Relaxed structures: GeC3

One point defect at a time was put into GeC3: Ge vacancy; C vacancy (next to 2 C); F interstitial. The perfect cell has 32 atoms. Its lattice was held, and the atoms relaxed.

A neutral Ge vacancy in GeC3 (P-4m2), 32-atom cell, relaxed in PBE (GPAW):
{"group": "I-42m", "cell": {"a": 8.106, "c": 8.546}, "sites": [["C", "8i", 0.0908, 0.0908, 0.1637], ["C", "8i", 0.1374, 0.1374, 0.6382], ["C", "16j", 0.0076, 0.2457, 0.7422], ["C", "16j", 0.1232, 0.3699, 0.8494], ["Ge", "2b", 0, 0, 0.5], ["Ge", "4c", 0, 0.5, 0], ["Ge", "8i", 0.2237, 0.2237, 0.0005]]}

A neutral C vacancy (next to 2 C) in GeC3 (P-4m2), 32-atom cell, spin-polarized, relaxed in PBE (GPAW):
{"group": "Fmm2", "cell": {"a": 11.464, "b": 11.464, "c": 8.546}, "sites": [["C", "4a", 0, 0, 0.9765], ["C", "8b", 0.25, 0.25, 0.474], ["C", "8c", 0, 0.1198, 0.8771], ["C", "8c", 0, 0.1535, 0.3619], ["C", "8c", 0, 0.2414, 0.9711], ["C", "8d", 0.2404, 0, 0.4777], ["C", "16e", 0.1214, 0.1275, 0.2797], ["C", "16e", 0.1253, 0.1232, 0.7766], ["C", "16e", 0.2477, 0.1256, 0.376], ["Ge", "8d", 0.1054, 0, 0.6208], ["Ge", "8d", 0.1274, 0, 0.1299], ["Ge", "16e", 0.125, 0.2485, 0.6237]]}

A neutral F interstitial in GeC3 (P-4m2), 32-atom cell, spin-polarized, relaxed in PBE (GPAW):
33
Lattice="-4.0532 -4.2729 4.0532 -4.0532 -4.2729 -4.0532 4.0532 -4.2729 -4.0532" pbc="T T T"
C -1.005 -7.257 -5.038
C 0.902 -5.536 -5.046
C -2.911 -5.572 -4.869
C -2.434 -10.896 -4.399
Ge 3.982 -4.289 -4.063
C -1.996 -6.397 -3.96
C 1.852 -6.388 -3.906
F -1.51 -9.26 -3.475
C -3.092 -11.466 -3.097
C -3.071 -7.257 -2.969
C 0.914 -7.19 -2.962
C -1.047 -5.511 -3.012
C -0.108 -6.355 -2.074
C -4.12 -10.642 -2.031
C -4.119 -6.369 -2.033
Ge -2.071 -4.16 -2.041
Ge 1.985 -4.228 -2
Ge -2.075 -8.527 -1.862
C -0.441 -1.802 -1.422
C -0.995 -7.19 -1.051
C 0.834 -5.564 -1.131
C -3.081 -5.536 -1.065
C -5.188 -7.196 -1.004
C -1.218 -2.893 -0.79
C -1.94 -6.387 -0.115
Ge -4.129 -8.435 0.016
Ge -3.951 -4.256 0.012
Ge -0.036 -4.228 0.022
C -2.878 -7.166 0.867
C -1.021 -5.526 1.008
C -1.082 -1.253 1.067
C -3.514 -6.076 1.636
Ge -2.102 -4.293 2.017
